Relaxed structures: GaSb

In GaSb, one Ga atom in 16 was replaced by Zn, Ge or Sn. All runs used one cell of 32 atoms, in which the atoms and the lattice relaxed.

Zn substituting for Ga in GaSb (F-43m), 1 in 16, relaxed in PBE (VASP):
{"group": "I-43m", "cell": {"a": 12.417}, "sites": [["Ga", "6b", 0, 0, 0.5], ["Ga", "24g", 0.0022, 0.2494, 0.2494], ["Sb", "8c", 0.1232, 0.1232, 0.1232], ["Sb", "24g", 0.1247, 0.1247, 0.6258], ["Zn", "2a", 0, 0, 0]]}

Ge substituting for Ga in GaSb (F-43m), 1 in 16, relaxed in PBE (VASP):
{"group": "I-43m", "cell": {"a": 12.473}, "sites": [["Ga", "6b", 0, 0, 0.5], ["Ga", "24g", 0.0017, 0.2505, 0.7495], ["Ge", "2a", 0, 0, 0], ["Sb", "8c", 0.1268, 0.1268, 0.1268], ["Sb", "24g", 0.1245, 0.3749, 0.3749]]}

Sn substituting for Ga in GaSb (F-43m), 1 in 16, relaxed in PBE (VASP):
{"group": "I-43m", "cell": {"a": 12.525}, "sites": [["Ga", "6b", 0, 0, 0.5], ["Ga", "24g", 0.0017, 0.2523, 0.7477], ["Sb", "8c", 0.1327, 0.1327, 0.1327], ["Sb", "24g", 0.1244, 0.1244, 0.6247], ["Sn", "2a", 0, 0, 0]]}
